Relaxed structures: Ti2MoAl

One point defect at a time was put into Ti2MoAl: Ti vacancy; Al-on-Ti antisite; Mo vacancy. The perfect cell has 32 atoms. Its lattice was held, and the atoms relaxed.

Ti2MoAl (P4/mmm), relaxed in r2SCAN+SOC:
{"group": "P4/mmm", "cell": {"a": 3.248, "c": 6.084}, "sites": [["Al", "1d", 0.5, 0.5, 0.5], ["Mo", "1c", 0.5, 0.5, 0], ["Ti", "2g", 0, 0, 0.2344]]}

A neutral Ti vacancy in Ti2MoAl (P4/mmm), 32-atom cell, relaxed in r2SCAN:
{"group": "I4mm", "cell": {"a": 9.186, "c": 12.167}, "sites": [["Al", "8d", 0, 0.2371, 0.7549], ["Al", "8d", 0, 0.2477, 0.2483], ["Mo", "8d", 0, 0.25, 0.4999], ["Mo", "8d", 0, 0.2511, 0.9999], ["Ti", "2a", 0, 0, 0.1111], ["Ti", "2a", 0, 0, 0.3796], ["Ti", "2a", 0, 0, 0.6087], ["Ti", "4b", 0, 0.5, 0.1206], ["Ti", "4b", 0, 0.5, 0.3842], ["Ti", "8c", 0.2487, 0.2487, 0.3815], ["Ti", "8c", 0.2492, 0.2492, 0.6175]]}

A neutral Ti vacancy in Ti2MoAl (P4/mmm), 32-atom cell, relaxed in PBEsol:
{"group": "I4mm", "cell": {"a": 9.112, "c": 12.081}, "sites": [["Al", "8d", 0, 0.2352, 0.7555], ["Al", "8d", 0, 0.2473, 0.248], ["Mo", "8d", 0, 0.2501, 0.4998], ["Mo", "8d", 0, 0.2514, 0.9998], ["Ti", "2a", 0, 0, 0.1097], ["Ti", "2a", 0, 0, 0.3795], ["Ti", "2a", 0, 0, 0.6081], ["Ti", "4b", 0, 0.5, 0.1208], ["Ti", "4b", 0, 0.5, 0.384], ["Ti", "8c", 0.2487, 0.2487, 0.3818], ["Ti", "8c", 0.2489, 0.2489, 0.6176]]}

A neutral Ti vacancy in Ti2MoAl (P4/mmm), 32-atom cell, relaxed in r2SCAN+SOC:
{"group": "I4mm", "cell": {"a": 9.186, "c": 12.169}, "sites": [["Al", "8d", 0, 0.2371, 0.7549], ["Al", "8d", 0, 0.2477, 0.2483], ["Mo", "8d", 0, 0.25, 0.4999], ["Mo", "8d", 0, 0.2511, 0.9999], ["Ti", "2a", 0, 0, 0.1112], ["Ti", "2a", 0, 0, 0.3796], ["Ti", "2a", 0, 0, 0.6088], ["Ti", "4b", 0, 0.5, 0.1206], ["Ti", "4b", 0, 0.5, 0.3842], ["Ti", "8c", 0.2487, 0.2487, 0.3815], ["Ti", "8c", 0.2492, 0.2492, 0.6175]]}

A neutral Al-on-Ti antisite in Ti2MoAl (P4/mmm), 32-atom cell, relaxed in r2SCAN:
{"group": "I4mm", "cell": {"a": 9.186, "c": 12.167}, "sites": [["Al", "2a", 0, 0, 0.8822], ["Al", "8d", 0, 0.2474, 0.7503], ["Al", "8d", 0, 0.2486, 0.2497], ["Mo", "8d", 0, 0.2498, 0.5003], ["Mo", "8d", 0, 0.2522, 0.0009], ["Ti", "2a", 0, 0, 0.1145], ["Ti", "2a", 0, 0, 0.3812], ["Ti", "2a", 0, 0, 0.6141], ["Ti", "4b", 0, 0.5, 0.1197], ["Ti", "4b", 0, 0.5, 0.3837], ["Ti", "8c", 0.2486, 0.2486, 0.8822], ["Ti", "8c", 0.2495, 0.2495, 0.1169]]}

A neutral Al-on-Ti antisite in Ti2MoAl (P4/mmm), 32-atom cell, relaxed in PBEsol:
{"group": "I4mm", "cell": {"a": 9.112, "c": 12.081}, "sites": [["Al", "2a", 0, 0, 0.8819], ["Al", "8d", 0, 0.248, 0.75], ["Al", "8d", 0, 0.249, 0.2497], ["Mo", "8d", 0, 0.2499, 0.5003], ["Mo", "8d", 0, 0.2524, 0.001], ["Ti", "2a", 0, 0, 0.115], ["Ti", "2a", 0, 0, 0.3811], ["Ti", "2a", 0, 0, 0.6139], ["Ti", "4b", 0, 0.5, 0.1196], ["Ti", "4b", 0, 0.5, 0.3839], ["Ti", "8c", 0.2486, 0.2486, 0.8824], ["Ti", "8c", 0.2495, 0.2495, 0.1169]]}

A neutral Al-on-Ti antisite in Ti2MoAl (P4/mmm), 32-atom cell, relaxed in r2SCAN+SOC:
{"group": "I4mm", "cell": {"a": 9.186, "c": 12.169}, "sites": [["Al", "2a", 0, 0, 0.8821], ["Al", "8d", 0, 0.2474, 0.7503], ["Al", "8d", 0, 0.2486, 0.2497], ["Mo", "8d", 0, 0.2498, 0.5003], ["Mo", "8d", 0, 0.2522, 0.0009], ["Ti", "2a", 0, 0, 0.1146], ["Ti", "2a", 0, 0, 0.3812], ["Ti", "2a", 0, 0, 0.6141], ["Ti", "4b", 0, 0.5, 0.1197], ["Ti", "4b", 0, 0.5, 0.3837], ["Ti", "8c", 0.2486, 0.2486, 0.8822], ["Ti", "8c", 0.2495, 0.2495, 0.1169]]}

A neutral Mo vacancy in Ti2MoAl (P4/mmm), 32-atom cell, relaxed in r2SCAN:
{"group": "I4/mmm", "cell": {"a": 9.186, "c": 12.167}, "sites": [["Al", "4d", 0, 0.5, 0.25], ["Al", "4e", 0, 0, 0.2594], ["Al", "8f", 0.25, 0.25, 0.25], ["Mo", "2b", 0, 0, 0.5], ["Mo", "4c", 0, 0.5, 0], ["Mo", "8h", 0.2496, 0.2496, 0.5], ["Ti", "16n", 0, 0.2425, 0.1149], ["Ti", "16n", 0, 0.2533, 0.3831]]}

A neutral Mo vacancy in Ti2MoAl (P4/mmm), 32-atom cell, relaxed in PBEsol:
{"group": "I4/mmm", "cell": {"a": 9.112, "c": 12.081}, "sites": [["Al", "4d", 0, 0.5, 0.25], ["Al", "4e", 0, 0, 0.2588], ["Al", "8f", 0.25, 0.25, 0.25], ["Mo", "2b", 0, 0, 0.5], ["Mo", "4c", 0, 0.5, 0], ["Mo", "8h", 0.2494, 0.2494, 0.5], ["Ti", "16n", 0, 0.2424, 0.1147], ["Ti", "16n", 0, 0.2531, 0.3831]]}

A neutral Mo vacancy in Ti2MoAl (P4/mmm), 32-atom cell, relaxed in r2SCAN+SOC:
{"group": "I4/mmm", "cell": {"a": 9.186, "c": 12.169}, "sites": [["Al", "4d", 0, 0.5, 0.25], ["Al", "4e", 0, 0, 0.2594], ["Al", "8f", 0.25, 0.25, 0.25], ["Mo", "2b", 0, 0, 0.5], ["Mo", "4c", 0, 0.5, 0], ["Mo", "8h", 0.2496, 0.2496, 0.5], ["Ti", "16n", 0, 0.2425, 0.1149], ["Ti", "16n", 0, 0.2533, 0.3831]]}
